Relaxed structures: VO2

The outermost plane of O on both faces of a (100) film of VO2 was replaced by S or Se. The film has 15 atoms in its cell. They relaxed, at the in-plane lattice that an earlier step gave it.

A (100) film of VO2, about 11 Å thick, relaxed in LDA (VASP):
15
Lattice="4.5328 0 0 0 2.722 0 0 0 23.912" pbc="T T F"
O 0.495 0 6.441
V 0.033 1.361 7.493
O 3.43 0 8.206
O 1.242 1.361 8.738
V 2.261 0 9.715
O 3.221 1.361 10.564
O 0.947 0 11.032
V 0 1.361 11.956
O 3.586 0 12.88
O 1.312 1.361 13.348
V 2.272 0 14.197
O 3.291 1.361 15.174
O 1.102 0 15.706
V 4.5 1.361 16.419
O 4.037 0 17.471

A (100) film of VO2, about 11 Å thick, with S for the outermost O, spin-polarized, relaxed in LDA (VASP):
15
Lattice="4.5328 0 0 0 2.722 0 0 0 24.0288" pbc="T T F"
S 0.682 0 5.956
V 4.53 1.361 7.59
O 3.406 0 8.237
O 1.242 1.361 8.806
V 2.257 0 9.778
O 3.237 1.361 10.611
O 0.961 0 11.107
V 0 1.361 12.014
O 3.572 0 12.922
O 1.296 1.361 13.418
V 2.276 0 14.251
O 3.291 1.361 15.223
O 1.127 0 15.792
V 0.003 1.361 16.439
S 3.851 0 18.073

A (100) film of VO2, about 11 Å thick, with Se for the outermost O, spin-polarized, relaxed in LDA (VASP):
15
Lattice="4.5328 0 0 0 2.722 0 0 0 24.0288" pbc="T T F"
Se 0.814 0 5.763
V 0.009 1.361 7.583
O 3.442 0 8.245
O 1.253 1.361 8.786
V 2.255 0 9.785
O 3.232 1.361 10.615
O 0.954 0 11.102
V 0 1.361 12.014
O 3.579 0 12.927
O 1.3 1.361 13.413
V 2.278 0 14.244
O 3.28 1.361 15.243
O 1.091 0 15.784
V 4.524 1.361 16.446
Se 3.719 0 18.266
